Relaxed structures: Ta3MoSi2C6

One point defect at a time was put into Ta3MoSi2C6: C vacancy (site 2 of 6); Si-on-Mo antisite; Ta vacancy (site 1 of 3). The perfect cell has 48 atoms. Its lattice was held, and the atoms relaxed.

A neutral C vacancy (site 2 of 6) in Ta3MoSi2C6 (P3m1), 48-atom cell, relaxed in r2SCAN:
{"group": "P3m1", "cell": {"a": 6.459, "c": 16.754}, "sites": [["C", "1a", 0, 0, 0.1314], ["C", "1b", "1/3", "2/3", 0.4529], ["C", "1b", "1/3", "2/3", 0.8043], ["C", "1c", "2/3", "1/3", 0.2807], ["C", "1c", "2/3", "1/3", 0.9489], ["C", "3d", 0.0001, 0.5, 0.1311], ["C", "3d", 0.1669, 0.3337, 0.9511], ["C", "3d", 0.1669, 0.3338, 0.2812], ["C", "3d", 0.3325, 0.1662, 0.8001], ["C", "3d", 0.3377, 0.1688, 0.4503], ["C", "3d", 0.5058, 0.0116, 0.6334], ["Mo", "1b", "1/3", "2/3", 0.3336], ["Mo", "3d", 0.3333, 0.1667, 0.3319], ["Si", "1c", "2/3", "1/3", 0.1659], ["Si", "1c", "2/3", "1/3", 0.8309], ["Si", "3d", 0.165, 0.33, 0.8315], ["Si", "3d", 0.1666, 0.3332, 0.1661], ["Ta", "1a", 0, 0, 0.002], ["Ta", "1a", 0, 0, 0.5006], ["Ta", "1b", "1/3", "2/3", 0.6771], ["Ta", "3d", 0.2929, 0.1464, 0.6669], ["Ta", "3d", 0.5006, 0.0011, 0.0017], ["Ta", "3d", 0.5008, 0.0016, 0.508]]}

A neutral C vacancy (site 2 of 6) in Ta3MoSi2C6 (P3m1), 48-atom cell, relaxed in PBEsol:
{"group": "P3m1", "cell": {"a": 6.424, "c": 16.726}, "sites": [["C", "1a", 0, 0, 0.1313], ["C", "1b", "1/3", "2/3", 0.4528], ["C", "1b", "1/3", "2/3", 0.8036], ["C", "1c", "2/3", "1/3", 0.2812], ["C", "1c", "2/3", "1/3", 0.9481], ["C", "3d", 0.0001, 0.5, 0.1312], ["C", "3d", 0.1669, 0.3339, 0.2815], ["C", "3d", 0.167, 0.3339, 0.9506], ["C", "3d", 0.3323, 0.1662, 0.7993], ["C", "3d", 0.336, 0.168, 0.4503], ["C", "3d", 0.5065, 0.013, 0.6337], ["Mo", "1b", "1/3", "2/3", 0.3342], ["Mo", "3d", 0.3333, 0.1667, 0.3322], ["Si", "1c", "2/3", "1/3", 0.1654], ["Si", "1c", "2/3", "1/3", 0.8298], ["Si", "3d", 0.165, 0.3301, 0.8311], ["Si", "3d", 0.1666, 0.3333, 0.1658], ["Ta", "1a", 0, 0, 0.0024], ["Ta", "1a", 0, 0, 0.5027], ["Ta", "1b", "1/3", "2/3", 0.6766], ["Ta", "3d", 0.2919, 0.1459, 0.6671], ["Ta", "3d", 0.5007, 0.0015, 0.002], ["Ta", "3d", 0.5009, 0.0017, 0.5085]]}

A neutral Si-on-Mo antisite in Ta3MoSi2C6 (P3m1), 48-atom cell, relaxed in r2SCAN:
{"group": "P3m1", "cell": {"a": 6.459, "c": 16.754}, "sites": [["C", "1a", 0, 0, 0.1358], ["C", "1a", 0, 0, 0.6246], ["C", "1b", "1/3", "2/3", 0.4374], ["C", "1b", "1/3", "2/3", 0.805], ["C", "1c", "2/3", "1/3", 0.28], ["C", "1c", "2/3", "1/3", 0.9518], ["C", "3d", 0.0014, 0.5007, 0.1326], ["C", "3d", 0.1662, 0.3325, 0.9537], ["C", "3d", 0.1756, 0.3511, 0.284], ["C", "3d", 0.333, 0.1665, 0.8045], ["C", "3d", 0.3397, 0.1698, 0.4465], ["C", "3d", 0.5003, 0.0006, 0.6254], ["Mo", "3d", 0.3286, 0.1643, 0.3291], ["Si", "1b", "1/3", "2/3", 0.3276], ["Si", "1c", "2/3", "1/3", 0.1651], ["Si", "1c", "2/3", "1/3", 0.835], ["Si", "3d", 0.1667, 0.3333, 0.8352], ["Si", "3d", 0.167, 0.3339, 0.1692], ["Ta", "1a", 0, 0, 0.0053], ["Ta", "1a", 0, 0, 0.4993], ["Ta", "1b", "1/3", "2/3", 0.6733], ["Ta", "3d", 0.0079, 0.5039, 0.5004], ["Ta", "3d", 0.3328, 0.1664, 0.6732], ["Ta", "3d", 0.5007, 0.0013, 0.0046]]}

A neutral Si-on-Mo antisite in Ta3MoSi2C6 (P3m1), 48-atom cell, relaxed in PBEsol:
{"group": "P3m1", "cell": {"a": 6.424, "c": 16.726}, "sites": [["C", "1a", 0, 0, 0.4381], ["C", "1a", 0, 0, 0.8047], ["C", "1b", "1/3", "2/3", 0.2797], ["C", "1b", "1/3", "2/3", 0.9514], ["C", "1c", "2/3", "1/3", 0.1355], ["C", "1c", "2/3", "1/3", 0.6246], ["C", "3d", 0.0061, 0.5031, 0.4464], ["C", "3d", 0.1658, 0.3315, 0.1326], ["C", "3d", 0.1667, 0.3335, 0.6254], ["C", "3d", 0.3173, 0.1587, 0.2843], ["C", "3d", 0.3343, 0.1672, 0.9534], ["C", "3d", 0.5002, 0.0004, 0.8041], ["Mo", "3d", 0.5018, 0.0036, 0.3292], ["Si", "1a", 0, 0, 0.3282], ["Si", "1b", "1/3", "2/3", 0.1641], ["Si", "1b", "1/3", "2/3", 0.8345], ["Si", "3d", 0.3332, 0.1666, 0.1689], ["Si", "3d", 0.3335, 0.1667, 0.8348], ["Ta", "1a", 0, 0, 0.674], ["Ta", "1c", "2/3", "1/3", 0.0056], ["Ta", "1c", "2/3", "1/3", 0.4997], ["Ta", "3d", 0.163, 0.326, 0.501], ["Ta", "3d", 0.1673, 0.3346, 0.005], ["Ta", "3d", 0.5002, 0.0005, 0.6733]]}

A neutral Ta vacancy (site 1 of 3) in Ta3MoSi2C6 (P3m1), 48-atom cell, relaxed in r2SCAN:
{"group": "P3m1", "cell": {"a": 6.459, "c": 16.754}, "sites": [["C", "1a", 0, 0, 0.4485], ["C", "1a", 0, 0, 0.809], ["C", "1b", "1/3", "2/3", 0.2804], ["C", "1b", "1/3", "2/3", 0.951], ["C", "1c", "2/3", "1/3", 0.1316], ["C", "1c", "2/3", "1/3", 0.6284], ["C", "3d", 0.0007, 0.5003, 0.4501], ["C", "3d", 0.1667, 0.3333, 0.1315], ["C", "3d", 0.1675, 0.3349, 0.6242], ["C", "3d", 0.3325, 0.1662, 0.9528], ["C", "3d", 0.3335, 0.1668, 0.2804], ["C", "3d", 0.5002, 0.0005, 0.8027], ["Mo", "1a", 0, 0, 0.3298], ["Mo", "3d", 0.5002, 0.0005, 0.3313], ["Si", "1b", "1/3", "2/3", 0.1662], ["Si", "1b", "1/3", "2/3", 0.8322], ["Si", "3d", 0.3261, 0.1631, 0.8338], ["Si", "3d", 0.3342, 0.1671, 0.1662], ["Ta", "1c", "2/3", "1/3", 0.0025], ["Ta", "1c", "2/3", "1/3", 0.5043], ["Ta", "3d", 0.0117, 0.5059, 0.6722], ["Ta", "3d", 0.1646, 0.3293, 0.5038], ["Ta", "3d", 0.1678, 0.3356, 0.0033]]}

A neutral Ta vacancy (site 1 of 3) in Ta3MoSi2C6 (P3m1), 48-atom cell, relaxed in PBEsol:
{"group": "P3m1", "cell": {"a": 6.424, "c": 16.726}, "sites": [["C", "1a", 0, 0, 0.448], ["C", "1a", 0, 0, 0.8079], ["C", "1b", "1/3", "2/3", 0.2806], ["C", "1b", "1/3", "2/3", 0.9509], ["C", "1c", "2/3", "1/3", 0.1314], ["C", "1c", "2/3", "1/3", 0.6289], ["C", "3d", 0.0005, 0.5002, 0.4499], ["C", "3d", 0.1647, 0.3294, 0.6251], ["C", "3d", 0.1667, 0.3333, 0.1316], ["C", "3d", 0.3326, 0.1663, 0.952], ["C", "3d", 0.3341, 0.1671, 0.2806], ["C", "3d", 0.5002, 0.0004, 0.8022], ["Mo", "1a", 0, 0, 0.33], ["Mo", "3d", 0.0002, 0.5001, 0.3317], ["Si", "1b", "1/3", "2/3", 0.1657], ["Si", "1b", "1/3", "2/3", 0.8322], ["Si", "3d", 0.3274, 0.1637, 0.833], ["Si", "3d", 0.3341, 0.167, 0.1657], ["Ta", "1c", "2/3", "1/3", 0.0026], ["Ta", "1c", "2/3", "1/3", 0.5052], ["Ta", "3d", 0.0112, 0.5056, 0.6723], ["Ta", "3d", 0.1646, 0.3292, 0.5046], ["Ta", "3d", 0.1674, 0.3347, 0.0037]]}
